Relaxed structures: Ni3CuInBi

In Ni3CuInBi, every Ni atom was replaced by Co or Au. Each began in the structure of Ni3CuInBi, and the atoms and the lattice relaxed within its symmetry.

Au3CuInBi (P3m1), held on the lattice of Ni3CuInBi, relaxed in PBEsol (VASP):
{"group": "P3m1", "cell": {"a": 4.334, "c": 5.327}, "sites": [["Au", "1a", 0, 0, 0.5435], ["Au", "1b", "1/3", "2/3", 0.1263], ["Au", "1c", "2/3", "1/3", 0.8338], ["Bi", "1c", "2/3", "1/3", 0.319], ["Cu", "1a", 0, 0, 0.0261], ["In", "1b", "1/3", "2/3", 0.6513]]}
